Relaxed structures: NiCu8Sb3

A uniaxial stress strained NiCu8Sb3 along [001]. Positive strain is tensile. The atoms and the rest of the lattice relaxed, so that the only stress is the imposed one.

NiCu8Sb3 (I-4m2), relaxed in PBEsol (VASP):
{"group": "I-4m2", "cell": {"a": 3.824, "c": 22.95}, "sites": [["Cu", "2b", 0, 0, 0.5], ["Cu", "2d", 0, 0.5, 0.75], ["Cu", "4e", 0, 0, 0.1678], ["Cu", "4f", 0, 0.5, 0.0851], ["Cu", "4f", 0, 0.5, 0.5853], ["Ni", "2c", 0, 0.5, 0.25], ["Sb", "2a", 0, 0, 0], ["Sb", "4e", 0, 0, 0.3297]]}

NiCu8Sb3 (I-4m2), -1% uniaxial strain along [001], relaxed in PBEsol (VASP):
{"group": "I-4m2", "cell": {"a": 3.838, "c": 22.72}, "sites": [["Cu", "2b", 0, 0, 0.5], ["Cu", "2d", 0, 0.5, 0.75], ["Cu", "4e", 0, 0, 0.1678], ["Cu", "4f", 0, 0.5, 0.0851], ["Cu", "4f", 0, 0.5, 0.5853], ["Ni", "2c", 0, 0.5, 0.25], ["Sb", "2a", 0, 0, 0], ["Sb", "4e", 0, 0, 0.3298]]}

NiCu8Sb3 (I-4m2), -0.5% uniaxial strain along [001], relaxed in PBEsol (VASP):
{"group": "I-4m2", "cell": {"a": 3.831, "c": 22.835}, "sites": [["Cu", "2b", 0, 0, 0.5], ["Cu", "2d", 0, 0.5, 0.75], ["Cu", "4e", 0, 0, 0.1678], ["Cu", "4f", 0, 0.5, 0.0851], ["Cu", "4f", 0, 0.5, 0.5853], ["Ni", "2c", 0, 0.5, 0.25], ["Sb", "2a", 0, 0, 0], ["Sb", "4e", 0, 0, 0.3297]]}

NiCu8Sb3 (I-4m2), +0.5% uniaxial strain along [001], relaxed in PBEsol (VASP):
{"group": "I-4m2", "cell": {"a": 3.817, "c": 23.064}, "sites": [["Cu", "2b", 0, 0, 0.5], ["Cu", "2d", 0, 0.5, 0.75], ["Cu", "4e", 0, 0, 0.1677], ["Cu", "4f", 0, 0.5, 0.0851], ["Cu", "4f", 0, 0.5, 0.5854], ["Ni", "2c", 0, 0.5, 0.25], ["Sb", "2a", 0, 0, 0], ["Sb", "4e", 0, 0, 0.3296]]}

NiCu8Sb3 (I-4m2), +1% uniaxial strain along [001], relaxed in PBEsol (VASP):
{"group": "I-4m2", "cell": {"a": 3.811, "c": 23.179}, "sites": [["Cu", "2b", 0, 0, 0.5], ["Cu", "2d", 0, 0.5, 0.75], ["Cu", "4e", 0, 0, 0.1677], ["Cu", "4f", 0, 0.5, 0.0851], ["Cu", "4f", 0, 0.5, 0.5854], ["Ni", "2c", 0, 0.5, 0.25], ["Sb", "2a", 0, 0, 0], ["Sb", "4e", 0, 0, 0.3296]]}

NiCu8Sb3 (I-4m2), +1% uniaxial strain along [001], other dimensions held, relaxed in PBEsol (VASP):
{"group": "I-4m2", "cell": {"a": 3.824, "c": 23.179}, "sites": [["Cu", "2b", 0, 0, 0.5], ["Cu", "2d", 0, 0.5, 0.75], ["Cu", "4e", 0, 0, 0.1677], ["Cu", "4f", 0, 0.5, 0.0851], ["Cu", "4f", 0, 0.5, 0.5854], ["Ni", "2c", 0, 0.5, 0.25], ["Sb", "2a", 0, 0, 0], ["Sb", "4e", 0, 0, 0.3296]]}
